Relaxed structures: Pd2Ag5

In Pd2Ag5, a fraction x of the Ag atoms was replaced by Cu. Every composition used one cell of 7 atoms with 5 of these sites, and the atoms and the lattice relaxed.

Pd2Ag5 (C2/m), relaxed in PBEsol (GPAW):
{"group": "C2/m", "cell": {"a": 8.932, "b": 4.006, "c": 6.311, "beta": 98.31}, "sites": [["Ag", "2a", 0, 0, 0], ["Ag", "4i", 0.1418, 0, 0.4296], ["Ag", "4i", 0.2142, 0.5, 0.1431], ["Pd", "4i", 0.0709, 0.5, 0.7128]]}

Pd2Ag5 (C2/m), relaxed in SOGGA (VASP):
{"group": "C2/m", "cell": {"a": 8.884, "b": 3.985, "c": 6.278, "beta": 98.32}, "sites": [["Ag", "2a", 0, 0, 0], ["Ag", "4i", 0.1419, 0, 0.4295], ["Ag", "4i", 0.2142, 0.5, 0.1431], ["Pd", "4i", 0.0709, 0.5, 0.7127]]}

Pd2Cu2Ag3 (Cm), relaxed in PBEsol (GPAW):
{"group": "Cm", "cell": {"a": 8.778, "b": 3.817, "c": 6.17, "beta": 98.22}, "sites": [["Ag", "2a", 0.1437, 0, 0.4313], ["Ag", "2a", 0.2132, 0.5, 0.142], ["Ag", "2a", 0.2882, 0, 0.8547], ["Cu", "2a", 0.3617, 0.5, 0.5739], ["Cu", "2a", 0.4984, 0.5, 0.9952], ["Pd", "2a", 0.0654, 0.5, 0.7164], ["Pd", "2a", 0.4294, 0, 0.2865]]}

Pd2Cu2Ag3 (Cm), relaxed in SOGGA (VASP):
{"group": "Cm", "cell": {"a": 8.727, "b": 3.796, "c": 6.136, "beta": 98.19}, "sites": [["Ag", "2a", 0.1437, 0, 0.4312], ["Ag", "2a", 0.2133, 0.5, 0.142], ["Ag", "2a", 0.2882, 0, 0.8548], ["Cu", "2a", 0.3614, 0.5, 0.574], ["Cu", "2a", 0.4985, 0.5, 0.9953], ["Pd", "2a", 0.0655, 0.5, 0.7163], ["Pd", "2a", 0.4294, 0, 0.2865]]}

Pd2Cu3Ag2 (Cm), relaxed in PBEsol (GPAW):
{"group": "Cm", "cell": {"a": 8.675, "b": 3.748, "c": 6.036, "beta": 97.53}, "sites": [["Ag", "2a", 0.2167, 0.5, 0.1383], ["Ag", "2a", 0.3529, 0.5, 0.5772], ["Cu", "2a", 0.001, 0, 0.9991], ["Cu", "2a", 0.1398, 0, 0.431], ["Cu", "2a", 0.2848, 0, 0.8571], ["Pd", "2a", 0.0696, 0.5, 0.7198], ["Pd", "2a", 0.4351, 0, 0.2776]]}

Pd2Cu3Ag2 (Cm), relaxed in SOGGA (VASP):
{"group": "Cm", "cell": {"a": 8.623, "b": 3.727, "c": 6.003, "beta": 97.52}, "sites": [["Ag", "2a", 0.2167, 0.5, 0.1383], ["Ag", "2a", 0.3529, 0.5, 0.5773], ["Cu", "2a", 0.001, 0, 0.9991], ["Cu", "2a", 0.14, 0, 0.4308], ["Cu", "2a", 0.2848, 0, 0.8571], ["Pd", "2a", 0.0696, 0.5, 0.7197], ["Pd", "2a", 0.435, 0, 0.2777]]}

Pd2Cu4Ag (Cm), relaxed in PBEsol (GPAW):
{"group": "Cm", "cell": {"a": 8.507, "b": 3.655, "c": 5.985, "beta": 97.51}, "sites": [["Ag", "2a", 0.2129, 0.5, 0.1413], ["Cu", "2a", 0.1449, 0, 0.4379], ["Cu", "2a", 0.289, 0, 0.8481], ["Cu", "2a", 0.3561, 0.5, 0.5778], ["Cu", "2a", 0.4953, 0.5, 0.9922], ["Pd", "2a", 0.0714, 0.5, 0.714], ["Pd", "2a", 0.4304, 0, 0.2887]]}

Pd2Cu4Ag (Cm), relaxed in SOGGA (VASP):
{"group": "Cm", "cell": {"a": 8.458, "b": 3.633, "c": 5.951, "beta": 97.52}, "sites": [["Ag", "2a", 0.2129, 0.5, 0.1413], ["Cu", "2a", 0.145, 0, 0.4377], ["Cu", "2a", 0.289, 0, 0.8482], ["Cu", "2a", 0.356, 0.5, 0.5778], ["Cu", "2a", 0.4954, 0.5, 0.9922], ["Pd", "2a", 0.0713, 0.5, 0.7139], ["Pd", "2a", 0.4304, 0, 0.2887]]}

Pd2Cu5 (C2/m), relaxed in PBEsol (GPAW):
{"group": "C2/m", "cell": {"a": 8.23, "b": 3.653, "c": 5.849, "beta": 98.2}, "sites": [["Cu", "2a", 0, 0, 0], ["Cu", "4i", 0.1451, 0, 0.4286], ["Cu", "4i", 0.2144, 0.5, 0.1436], ["Pd", "4i", 0.0722, 0.5, 0.7208]]}

Pd2Cu5 (C2/m), relaxed in SOGGA (VASP):
{"group": "C2/m", "cell": {"a": 8.182, "b": 3.629, "c": 5.816, "beta": 98.2}, "sites": [["Cu", "2a", 0, 0, 0], ["Cu", "4i", 0.1453, 0, 0.4286], ["Cu", "4i", 0.2144, 0.5, 0.1435], ["Pd", "4i", 0.0721, 0.5, 0.7207]]}
